Computed properties of TaNb3S8 (P3m1)

TaNb3S8 was derived from TaNb3Se8 (P3m1; itself made from NbSe2 by substitution) by replacing Se by S.

Method
We optimised the atoms and lattice with plane-wave PBE+D3(BJ) in GPAW, keeping the symmetry.

Computing times, on virtual CPUs of a shared server
Method | k-points | One run
PBE+D3(BJ) (GPAW) | 10×10×1 | 2.1 min on 2 CPUs
One run is the wall time to compute the 12-atom cell from scratch, at fixed geometry with those k-points, plus any analysis of its bands, orbitals and charges, which differs between methods.

The density of states is a broadened average over interpolated bands, and can be 20% or more from the value at the Fermi level itself. The orbitals' densities at the program's own Fermi level add up to more than the PBE+D3(BJ) density of states. Two such values in three are over 10% too low, and some by half. The formation energy's elemental references include the S8 molecule. The k-mesh alone can make changes of about 3% in the density of states, so its trend here is hardly resolved.

Structure
data_TaNb3S8
_symmetry_space_group_name_H-M 'P3m1'
_symmetry_Int_Tables_number 156
_cell_length_a 3.3
_cell_length_b 3.3
_cell_length_c 23.237
_cell_angle_alpha 90
_cell_angle_beta 90
_cell_angle_gamma 120
loop_
_atom_site_label
_atom_site_fract_x
_atom_site_fract_y
_atom_site_fract_z
S1 0.6667 0.3333 0.9337
S2 0.3333 0.6667 0.6848
S3 0.3333 0.6667 0.3149
S4 0.6667 0.3333 0.0681
S5 0.3333 0.6667 0.8197
S6 0.3333 0.6667 0.1805
S7 0 0 0.4319
S8 0 0 0.5666
Nb1 0 0 0.0009
Nb2 0 0 0.2474
Nb3 0.6667 0.3333 0.4992
Ta1 0 0 0.7524

Properties
Formation energy (eV/atom): PBE+D3(BJ) gives −1.189
Volume per atom (Å³): PBE+D3(BJ) gives 18.26
Density of states within 0.4 eV of E_F (states/eV per atom): PBE+D3(BJ) gives 0.67

It has no band gap in PBE+D3(BJ), and the states at the Fermi level are mainly Nb d and S p. The tight-binding model GFN1-xTB disagrees on the volume per atom, giving 15.86 Å³.